Relaxed structures: CrV2MoN4

Films of CrV2MoN4 with (11-20) faces were cut to different thicknesses. Each has the bulk's composition, and bare surfaces. The in-plane lattice was held at the bulk's, and all atoms relaxed.

CrV2MoN4 (P3m1), relaxed in r2SCAN:
{"group": "P3m1", "cell": {"a": 2.747, "c": 10.7}, "sites": [["Cr", "1a", 0, 0, 0.7563], ["Mo", "1a", 0, 0, 0.5008], ["N", "1b", "1/3", "2/3", 0.1216], ["N", "1b", "1/3", "2/3", 0.3637], ["N", "1c", "2/3", "1/3", 0.6414], ["N", "1c", "2/3", "1/3", 0.8755], ["V", "1a", 0, 0, 0.2433], ["V", "1a", 0, 0, 0.9975]]}

The (11-20) surface of CrV2MoN4 (P3m1), 4.1 Å film, relaxed in PBEsol:
24
Lattice="10.656 0 0 0 4.7264 0 0 0 15.7288" pbc="T T F"
N 6.676 0.86 6.534
N 9.429 0.884 6.546
N 1.256 3.833 6.55
N 3.917 3.917 6.546
V 8.047 2.143 6.645
Mo 5.278 2.38 6.618
V 0.046 2.329 6.662
Cr 2.616 2.605 6.772
Cr 2.617 0.025 7.864
Mo 5.329 0 7.864
V 8.05 0.015 7.864
N 1.295 1.5 7.864
N 3.911 1.539 7.864
N 6.771 3.156 7.864
N 9.366 3.163 7.864
V 0.018 4.691 7.864
Cr 2.616 2.605 8.957
V 8.047 2.143 9.084
V 0.046 2.329 9.067
Mo 5.278 2.38 9.111
N 6.676 0.86 9.195
N 9.429 0.884 9.183
N 1.256 3.833 9.179
N 3.917 3.917 9.183

The (11-20) surface of CrV2MoN4 (P3m1), 4.1 Å film, relaxed in r2SCAN:
24
Lattice="10.7006 0 0 0 4.7586 0 0 0 15.7288" pbc="T T F"
N 6.689 0.865 6.516
N 9.483 0.898 6.513
N 1.25 3.854 6.533
N 3.938 3.959 6.526
Mo 5.289 2.427 6.62
V 8.071 2.117 6.652
V 0.054 2.337 6.673
Cr 2.623 2.639 6.785
Cr 2.637 0.032 7.864
V 8.082 0.018 7.864
N 1.305 1.495 7.864
N 3.938 1.552 7.864
N 6.812 3.176 7.864
N 9.407 3.192 7.864
V 0.029 4.698 7.864
Mo 5.352 4.749 7.864
Cr 2.623 2.639 8.944
V 8.071 2.117 9.077
V 0.054 2.337 9.056
Mo 5.289 2.427 9.109
N 6.689 0.865 9.213
N 9.483 0.898 9.215
N 1.25 3.854 9.195
N 3.938 3.959 9.203

The (11-20) surface of CrV2MoN4 (P3m1), 5.5 Å film, spin-polarized, relaxed in PBEsol:
32
Lattice="10.656 0 0 0 4.7264 0 0 0 17.0932" pbc="T T F"
N 6.696 0.865 6.534
N 3.917 3.889 6.531
N 9.424 0.91 6.582
V 8.047 2.206 6.646
N 1.27 3.833 6.584
V 0.03 2.364 6.734
Mo 5.293 2.366 6.674
Cr 2.614 2.519 6.75
V 0.017 0.006 7.752
V 8.052 0.017 7.816
N 1.327 1.523 7.83
N 6.796 3.174 7.817
N 9.343 3.184 7.815
Cr 2.608 4.694 7.805
Mo 5.322 4.725 7.792
N 3.836 1.536 7.85
N 3.836 3.899 9.243
N 6.796 0.811 9.276
N 9.343 0.821 9.278
Cr 2.608 2.331 9.288
V 0.017 2.369 9.341
Mo 5.322 2.362 9.301
V 8.052 2.381 9.278
N 1.327 3.886 9.263
Cr 2.614 0.156 10.343
V 0.03 0.001 10.359
Mo 5.293 0.003 10.419
V 8.047 4.569 10.447
N 1.27 1.47 10.509
N 9.424 3.273 10.511
N 3.917 1.526 10.562
N 6.696 3.228 10.559

The (11-20) surface of CrV2MoN4 (P3m1), 6.8 Å film, relaxed in PBEsol:
40
Lattice="10.656 0 0 0 4.7264 0 0 0 18.4576" pbc="T T F"
N 6.701 0.873 6.523
N 9.419 0.918 6.57
V 8.033 2.21 6.605
Mo 5.28 2.337 6.608
N 1.287 3.837 6.593
N 3.894 3.878 6.555
V 0.053 2.349 6.723
Cr 2.625 2.533 6.715
V 0.02 0.001 7.746
V 8.056 0.029 7.835
N 6.776 3.163 7.813
N 9.344 3.18 7.819
Mo 5.31 4.724 7.777
N 1.351 1.546 7.866
N 3.834 1.555 7.853
Cr 2.598 4.71 7.859
N 6.785 0.78 9.229
N 9.356 0.784 9.229
Cr 2.606 2.338 9.229
V 0.022 2.369 9.229
Mo 5.318 2.361 9.229
V 8.053 2.35 9.229
N 1.332 3.933 9.229
N 3.847 3.929 9.229
V 8.056 0.029 10.623
N 1.351 1.546 10.592
N 3.834 1.555 10.605
N 6.776 3.163 10.645
N 9.344 3.18 10.638
Cr 2.598 4.71 10.598
V 0.02 0.001 10.711
Mo 5.31 4.724 10.68
V 0.053 2.349 11.734
Cr 2.625 2.533 11.743
Mo 5.28 2.337 11.849
N 6.701 0.873 11.935
N 9.419 0.918 11.888
V 8.033 2.21 11.853
N 1.287 3.837 11.864
N 3.894 3.878 11.902

The (11-20) surface of CrV2MoN4 (P3m1), 6.8 Å film, relaxed in r2SCAN:
40
Lattice="10.7006 0 0 0 4.7586 0 0 0 18.4576" pbc="T T F"
N 6.735 0.867 6.486
N 9.466 0.932 6.532
V 8.07 2.209 6.598
Mo 5.299 2.297 6.601
N 1.282 3.873 6.56
N 3.926 3.9 6.556
V 0.063 2.373 6.701
Cr 2.654 2.568 6.702
V 0.028 0.003 7.69
Mo 5.329 0.017 7.768
V 8.094 0.033 7.83
N 1.346 1.566 7.848
N 6.797 3.185 7.787
N 9.392 3.208 7.797
N 3.823 1.567 7.854
Cr 2.603 4.739 7.857
N 6.828 0.784 9.229
N 9.404 0.798 9.229
V 0.022 2.401 9.229
Cr 2.604 2.36 9.229
Mo 5.337 2.358 9.229
V 8.091 2.364 9.229
N 1.312 3.965 9.229
N 3.85 3.955 9.229
V 8.094 0.033 10.628
N 1.346 1.566 10.61
N 3.823 1.567 10.603
Cr 2.603 4.739 10.6
Mo 5.329 0.017 10.69
N 6.797 3.185 10.67
N 9.392 3.208 10.661
V 0.028 0.003 10.767
V 0.063 2.373 11.756
Cr 2.654 2.568 11.756
N 9.466 0.932 11.926
V 8.07 2.209 11.86
Mo 5.299 2.297 11.856
N 1.282 3.873 11.898
N 3.926 3.9 11.902
N 6.735 0.867 11.972
